Relaxed structures: Ta3InB2

In Ta3InB2, one Ta atom in 18 (3-fold site) was replaced by Nb, Mo or Hf. All runs used one cell of 36 atoms, in which the atoms and the lattice relaxed.

Ta3InB2 (P63/mmc), relaxed in r2SCAN (VASP):
{"group": "P6_3/mmc", "cell": {"a": 3.272, "c": 19.413}, "sites": [["B", "4f", "1/3", "2/3", 0.5689], ["In", "2b", 0, 0, 0.25], ["Ta", "2a", 0, 0, 0], ["Ta", "4f", "1/3", "2/3", 0.1276]]}

Ta3InB2 (P63/mmc), relaxed in PBEsol (VASP):
{"group": "P6_3/mmc", "cell": {"a": 3.255, "c": 19.27}, "sites": [["B", "4f", "1/3", "2/3", 0.0688], ["In", "2b", 0, 0, 0.25], ["Ta", "2a", 0, 0, 0], ["Ta", "4f", "1/3", "2/3", 0.6281]]}

Nb substituting for Ta (3-fold site) in Ta3InB2 (P63/mmc), 1 in 18, relaxed in r2SCAN (VASP):
{"group": "P31m", "cell": {"a": 5.668, "c": 19.419}, "sites": [["B", "1a", 0, 0, 0.069], ["B", "1a", 0, 0, 0.431], ["B", "2b", "1/3", "2/3", 0.0691], ["B", "2b", "1/3", "2/3", 0.431], ["B", "3c", 0, 0.6667, 0.9311], ["B", "3c", 0, 0.6668, 0.5688], ["In", "3c", 0, 0.3333, 0.25], ["In", "3c", 0, 0.3344, 0.75], ["Nb", "1a", 0, 0, 0.8721], ["Ta", "1a", 0, 0, 0.6276], ["Ta", "2b", "1/3", "2/3", 0.6274], ["Ta", "2b", "1/3", "2/3", 0.8725], ["Ta", "3c", 0, 0.3332, 0.0002], ["Ta", "3c", 0, 0.3333, 0.4999], ["Ta", "3c", 0, 0.6666, 0.1277], ["Ta", "3c", 0, 0.6666, 0.3724]]}

Nb substituting for Ta (3-fold site) in Ta3InB2 (P63/mmc), 1 in 18, relaxed in PBEsol (VASP):
{"group": "P31m", "cell": {"a": 5.639, "c": 19.273}, "sites": [["B", "1a", 0, 0, 0.5689], ["B", "1a", 0, 0, 0.9311], ["B", "2b", "1/3", "2/3", 0.5689], ["B", "2b", "1/3", "2/3", 0.9311], ["B", "3c", 0, 0.3331, 0.0688], ["B", "3c", 0, 0.3332, 0.4313], ["In", "3c", 0, 0.6659, 0.25], ["In", "3c", 0, 0.6667, 0.75], ["Nb", "1a", 0, 0, 0.1283], ["Ta", "1a", 0, 0, 0.3719], ["Ta", "2b", "1/3", "2/3", 0.128], ["Ta", "2b", "1/3", "2/3", 0.3721], ["Ta", "3c", 0, 0.3334, 0.6281], ["Ta", "3c", 0, 0.3334, 0.8718], ["Ta", "3c", 0, 0.6667, 0.9999], ["Ta", "3c", 0, 0.6667, 0.5001]]}

Mo substituting for Ta (3-fold site) in Ta3InB2 (P63/mmc), 1 in 18, relaxed in r2SCAN (VASP):
{"group": "P31m", "cell": {"a": 5.646, "c": 19.437}, "sites": [["B", "1a", 0, 0, 0.5687], ["B", "1a", 0, 0, 0.9317], ["B", "2b", "1/3", "2/3", 0.5686], ["B", "2b", "1/3", "2/3", 0.9316], ["B", "3c", 0, 0.33, 0.0701], ["B", "3c", 0, 0.3338, 0.4306], ["In", "3c", 0, 0.667, 0.7501], ["In", "3c", 0, 0.6712, 0.2489], ["Mo", "1a", 0, 0, 0.1258], ["Ta", "1a", 0, 0, 0.3719], ["Ta", "2b", "1/3", "2/3", 0.1291], ["Ta", "2b", "1/3", "2/3", 0.3712], ["Ta", "3c", 0, 0.3333, 0.8725], ["Ta", "3c", 0, 0.3334, 0.6277], ["Ta", "3c", 0, 0.6652, 0.0008], ["Ta", "3c", 0, 0.6667, 0.4996]]}

Mo substituting for Ta (3-fold site) in Ta3InB2 (P63/mmc), 1 in 18, relaxed in PBEsol (VASP):
{"group": "P31m", "cell": {"a": 5.611, "c": 19.326}, "sites": [["B", "1a", 0, 0, 0.0681], ["B", "1a", 0, 0, 0.4314], ["B", "2b", "1/3", "2/3", 0.0683], ["B", "2b", "1/3", "2/3", 0.4315], ["B", "3c", 0, 0.6661, 0.5693], ["B", "3c", 0, 0.6702, 0.93], ["In", "3c", 0, 0.3285, 0.7511], ["In", "3c", 0, 0.333, 0.2499], ["Mo", "1a", 0, 0, 0.8737], ["Ta", "1a", 0, 0, 0.6286], ["Ta", "2b", "1/3", "2/3", 0.6294], ["Ta", "2b", "1/3", "2/3", 0.8703], ["Ta", "3c", 0, 0.3333, 0.5005], ["Ta", "3c", 0, 0.3348, 0.9992], ["Ta", "3c", 0, 0.6665, 0.3718], ["Ta", "3c", 0, 0.6668, 0.1281]]}

Hf substituting for Ta (3-fold site) in Ta3InB2 (P63/mmc), 1 in 18, relaxed in r2SCAN (VASP):
{"group": "P31m", "cell": {"a": 5.683, "c": 19.444}, "sites": [["B", "1a", 0, 0, 0.0698], ["B", "1a", 0, 0, 0.4308], ["B", "2b", "1/3", "2/3", 0.0702], ["B", "2b", "1/3", "2/3", 0.4306], ["B", "3c", 0, 0.6625, 0.9325], ["B", "3c", 0, 0.6676, 0.5681], ["Hf", "1a", 0, 0, 0.8686], ["In", "3c", 0, 0.3338, 0.2504], ["In", "3c", 0, 0.3428, 0.7483], ["Ta", "1a", 0, 0, 0.6273], ["Ta", "2b", "1/3", "2/3", 0.6258], ["Ta", "2b", "1/3", "2/3", 0.8741], ["Ta", "3c", 0, 0.331, 0.0011], ["Ta", "3c", 0, 0.3333, 0.4993], ["Ta", "3c", 0, 0.6668, 0.1287], ["Ta", "3c", 0, 0.6669, 0.3724]]}

Hf substituting for Ta (3-fold site) in Ta3InB2 (P63/mmc), 1 in 18, relaxed in PBEsol (VASP):
{"group": "P31m", "cell": {"a": 5.652, "c": 19.305}, "sites": [["B", "1a", 0, 0, 0.5692], ["B", "1a", 0, 0, 0.9303], ["B", "2b", "1/3", "2/3", 0.5693], ["B", "2b", "1/3", "2/3", 0.93], ["B", "3c", 0, 0.3324, 0.432], ["B", "3c", 0, 0.3371, 0.0674], ["Hf", "1a", 0, 0, 0.1317], ["In", "3c", 0, 0.6574, 0.2516], ["In", "3c", 0, 0.6664, 0.7497], ["Ta", "1a", 0, 0, 0.3721], ["Ta", "2b", "1/3", "2/3", 0.1264], ["Ta", "2b", "1/3", "2/3", 0.3737], ["Ta", "3c", 0, 0.3331, 0.6282], ["Ta", "3c", 0, 0.3332, 0.8708], ["Ta", "3c", 0, "2/3", 0.5007], ["Ta", "3c", 0, 0.6688, 0.9989]]}
